Relaxed structures: NbSe2

Superlattices of NbSe2 and NbS2 were built with (0001) interfaces. Each has n planes of Se and then n of S, and n was varied. Each stands free: its atoms and lattice relaxed, so the two kinds of layer share one in-plane lattice. The two pure crystals are given unstrained, in the same structure.

NbSe2 (R3m), relaxed in rVV10 (our DFT code):
{"group": "R3m", "cell": {"a": 3.506, "c": 19.284}, "sites": [["Nb", "3a", 0, 0, 0.0009], ["Se", "3a", 0, 0, 0.5795], ["Se", "3a", 0, 0, 0.7552]]}

NbSe2 (R3m), relaxed in LDA (GPAW):
{"group": "R3m", "cell": {"a": 3.391, "c": 18.469}, "sites": [["Nb", "3a", 0, 0, 0.999], ["Se", "3a", 0, 0, 0.2427], ["Se", "3a", 0, 0, 0.4226]]}

NbSe2 (R3m), relaxed in vdW-DF3-opt1 (Quantum ESPRESSO):
{"group": "R3m", "cell": {"a": 3.437, "c": 18.917}, "sites": [["Nb", "3a", 0, 0, 0.999], ["Se", "3a", 0, 0, 0.244], ["Se", "3a", 0, 0, 0.4213]]}

NbSe2 (R3m), relaxed in HSE06+D3(BJ) (our DFT code):
{"group": "R3m", "cell": {"a": 3.387, "c": 18.303}, "sites": [["Nb", "3a", 0, 0, 0.001], ["Se", "3a", 0, 0, 0.5765], ["Se", "3a", 0, 0, 0.7582]]}

NbSe2 (R3m), relaxed in rev-vdW-DF2 (CP2K):
{"group": "R3m", "cell": {"a": 3.473, "c": 19.304}, "sites": [["Nb", "3a", 0, 0, 0.9991], ["Se", "3a", 0, 0, 0.2449], ["Se", "3a", 0, 0, 0.4203]]}

NbSeS (R3m), 1 + 1 superlattice, relaxed in r2SCAN+D3(BJ) (our DFT code):
{"group": "R3m", "cell": {"a": 3.396, "c": 18.604}, "sites": [["Nb", "3a", 0, 0, 0.9953], ["S", "3a", 0, 0, 0.2483], ["Se", "3a", 0, 0, 0.4208]]}

NbSeS (R3m), 1 + 1 superlattice, relaxed in rVV10 (our DFT code):
{"group": "R3m", "cell": {"a": 3.44, "c": 18.75}, "sites": [["Nb", "3a", 0, 0, 0.9949], ["S", "3a", 0, 0, 0.2476], ["Se", "3a", 0, 0, 0.4217]]}

NbSeS (R3m), 1 + 1 superlattice, relaxed in LDA (GPAW):
{"group": "R3m", "cell": {"a": 3.332, "c": 17.96}, "sites": [["Nb", "3a", 0, 0, 0.9949], ["S", "3a", 0, 0, 0.2454], ["Se", "3a", 0, 0, 0.424]]}

NbSeS (R3m), 1 + 1 superlattice, relaxed in vdW-DF3-opt1 (Quantum ESPRESSO):
{"group": "R3m", "cell": {"a": 3.375, "c": 18.414}, "sites": [["Nb", "3a", 0, 0, 0.9951], ["S", "3a", 0, 0, 0.2467], ["Se", "3a", 0, 0, 0.4225]]}

NbSeS (R3m), 1 + 1 superlattice, relaxed in HSE06+D3(BJ) (our DFT code):
{"group": "R3m", "cell": {"a": 3.333, "c": 17.882}, "sites": [["Nb", "3a", 0, 0, 0.9952], ["S", "3a", 0, 0, 0.2449], ["Se", "3a", 0, 0, 0.4242]]}

NbSeS (R3m), 1 + 1 superlattice, relaxed in rev-vdW-DF2 (CP2K):
{"group": "R3m", "cell": {"a": 3.405, "c": 18.67}, "sites": [["Nb", "3a", 0, 0, 0.005], ["S", "3a", 0, 0, 0.7528], ["Se", "3a", 0, 0, 0.5779]]}

NbSeS (R3m), 2 + 2 superlattice, relaxed in r2SCAN+D3(BJ) (our DFT code):
{"group": "R3m", "cell": {"a": 3.393, "c": 37.302}, "sites": [["Nb", "3a", 0, 0, 0.4996], ["Nb", "3a", 0, 0, 0.9995], ["S", "3a", 0, 0, 0.1253], ["S", "3a", 0, 0, 0.2075], ["Se", "3a", 0, 0, 0.621], ["Se", "3a", 0, 0, 0.7114]]}

NbSeS (R3m), 2 + 2 superlattice, relaxed in rVV10 (our DFT code):
{"group": "R3m", "cell": {"a": 3.436, "c": 37.52}, "sites": [["Nb", "3a", 0, 0, 0.4996], ["Nb", "3a", 0, 0, 0.9994], ["S", "3a", 0, 0, 0.125], ["S", "3a", 0, 0, 0.2078], ["Se", "3a", 0, 0, 0.6203], ["Se", "3a", 0, 0, 0.7121]]}

NbSeS (R3m), 2 + 2 superlattice, relaxed in vdW-DF3-opt1 (Quantum ESPRESSO):
{"group": "R3m", "cell": {"a": 3.372, "c": 36.797}, "sites": [["Nb", "3a", 0, 0, 0.0006], ["Nb", "3a", 0, 0, 0.5003], ["S", "3a", 0, 0, 0.7916], ["S", "3a", 0, 0, 0.8755], ["Se", "3a", 0, 0, 0.2875], ["Se", "3a", 0, 0, 0.3802]]}

NbSeS (P3m1), 3 + 3 superlattice, relaxed in r2SCAN+D3(BJ) (our DFT code):
{"group": "P3m1", "cell": {"a": 3.394, "c": 18.645}, "sites": [["Nb", "1a", 0, 0, 0.0024], ["Nb", "1b", "1/3", "2/3", 0.6549], ["Nb", "1c", "2/3", "1/3", 0.3361], ["S", "1a", 0, 0, 0.2542], ["S", "1a", 0, 0, 0.4185], ["S", "1c", "2/3", "1/3", 0.5748], ["Se", "1b", "1/3", "2/3", 0.093], ["Se", "1b", "1/3", "2/3", 0.9121], ["Se", "1c", "2/3", "1/3", 0.747]]}

NbSeS (P3m1), 3 + 3 superlattice, relaxed in rVV10 (our DFT code):
{"group": "P3m1", "cell": {"a": 3.439, "c": 18.757}, "sites": [["Nb", "1a", 0, 0, 0.0025], ["Nb", "1b", "1/3", "2/3", 0.6543], ["Nb", "1c", "2/3", "1/3", 0.3362], ["S", "1a", 0, 0, 0.2536], ["S", "1a", 0, 0, 0.4192], ["S", "1c", "2/3", "1/3", 0.5738], ["Se", "1b", "1/3", "2/3", 0.0944], ["Se", "1b", "1/3", "2/3", 0.9111], ["Se", "1c", "2/3", "1/3", 0.7478]]}

NbSeS (P3m1), 3 + 3 superlattice, relaxed in vdW-DF3-opt1 (Quantum ESPRESSO):
{"group": "P3m1", "cell": {"a": 3.375, "c": 18.381}, "sites": [["Nb", "1a", 0, 0, 0.0022], ["Nb", "1b", "1/3", "2/3", 0.6549], ["Nb", "1c", "2/3", "1/3", 0.3361], ["S", "1a", 0, 0, 0.2524], ["S", "1a", 0, 0, 0.4203], ["S", "1c", "2/3", "1/3", 0.5729], ["Se", "1b", "1/3", "2/3", 0.095], ["Se", "1b", "1/3", "2/3", 0.91], ["Se", "1c", "2/3", "1/3", 0.749]]}

NbSeS (R3m), 4 + 4 superlattice, relaxed in r2SCAN+D3(BJ) (our DFT code):
{"group": "R3m", "cell": {"a": 3.393, "c": 74.578}, "sites": [["Nb", "3a", 0, 0, 0.0012], ["Nb", "3a", 0, 0, 0.2482], ["Nb", "3a", 0, 0, 0.4984], ["Nb", "3a", 0, 0, 0.7513], ["S", "3a", 0, 0, 0.0641], ["S", "3a", 0, 0, 0.1052], ["S", "3a", 0, 0, 0.8113], ["S", "3a", 0, 0, 0.8524], ["Se", "3a", 0, 0, 0.312], ["Se", "3a", 0, 0, 0.3572], ["Se", "3a", 0, 0, 0.559], ["Se", "3a", 0, 0, 0.6042]]}

NbSeS (R3m), 4 + 4 superlattice, relaxed in rVV10 (our DFT code):
{"group": "R3m", "cell": {"a": 3.437, "c": 75.028}, "sites": [["Nb", "3a", 0, 0, 0.2486], ["Nb", "3a", 0, 0, 0.5017], ["Nb", "3a", 0, 0, 0.752], ["Nb", "3a", 0, 0, 0.9986], ["S", "3a", 0, 0, 0.1476], ["S", "3a", 0, 0, 0.189], ["S", "3a", 0, 0, 0.8945], ["S", "3a", 0, 0, 0.936], ["Se", "3a", 0, 0, 0.3957], ["Se", "3a", 0, 0, 0.4415], ["Se", "3a", 0, 0, 0.6424], ["Se", "3a", 0, 0, 0.6882]]}

NbSeS (R3m), 4 + 4 superlattice, relaxed in vdW-DF3-opt1 (Quantum ESPRESSO):
{"group": "R3m", "cell": {"a": 3.373, "c": 73.599}, "sites": [["Nb", "3a", 0, 0, 0.2486], ["Nb", "3a", 0, 0, 0.5017], ["Nb", "3a", 0, 0, 0.752], ["Nb", "3a", 0, 0, 0.9987], ["S", "3a", 0, 0, 0.1472], ["S", "3a", 0, 0, 0.1892], ["S", "3a", 0, 0, 0.8943], ["S", "3a", 0, 0, 0.9362], ["Se", "3a", 0, 0, 0.3954], ["Se", "3a", 0, 0, 0.4417], ["Se", "3a", 0, 0, 0.6422], ["Se", "3a", 0, 0, 0.6885]]}

NbS2 (R3m), relaxed in r2SCAN+D3(BJ) (our DFT code):
{"group": "R3m", "cell": {"a": 3.333, "c": 18.189}, "sites": [["Nb", "3a", 0, 0, 0.0009], ["S", "3a", 0, 0, 0.582], ["S", "3a", 0, 0, 0.7527]]}

NbS2 (R3m), relaxed in rVV10 (our DFT code):
{"group": "R3m", "cell": {"a": 3.373, "c": 18.283}, "sites": [["Nb", "3a", 0, 0, 0.0009], ["S", "3a", 0, 0, 0.5812], ["S", "3a", 0, 0, 0.7535]]}

NbS2 (R3m), relaxed in LDA (GPAW):
{"group": "R3m", "cell": {"a": 3.274, "c": 17.471}, "sites": [["Nb", "3a", 0, 0, 0.001], ["S", "3a", 0, 0, 0.5787], ["S", "3a", 0, 0, 0.756]]}

NbS2 (R3m), relaxed in vdW-DF3-opt1 (Quantum ESPRESSO):
{"group": "R3m", "cell": {"a": 3.314, "c": 17.955}, "sites": [["Nb", "3a", 0, 0, 0.001], ["S", "3a", 0, 0, 0.5802], ["S", "3a", 0, 0, 0.7545]]}

NbS2 (R3m), relaxed in HSE06+D3(BJ) (our DFT code):
{"group": "R3m", "cell": {"a": 3.278, "c": 17.502}, "sites": [["Nb", "3a", 0, 0, 0.999], ["S", "3a", 0, 0, 0.2442], ["S", "3a", 0, 0, 0.4211]]}

NbS2 (R3m), relaxed in rev-vdW-DF2 (CP2K):
{"group": "R3m", "cell": {"a": 3.337, "c": 18.129}, "sites": [["Nb", "3a", 0, 0, 0.0009], ["S", "3a", 0, 0, 0.5804], ["S", "3a", 0, 0, 0.7543]]}
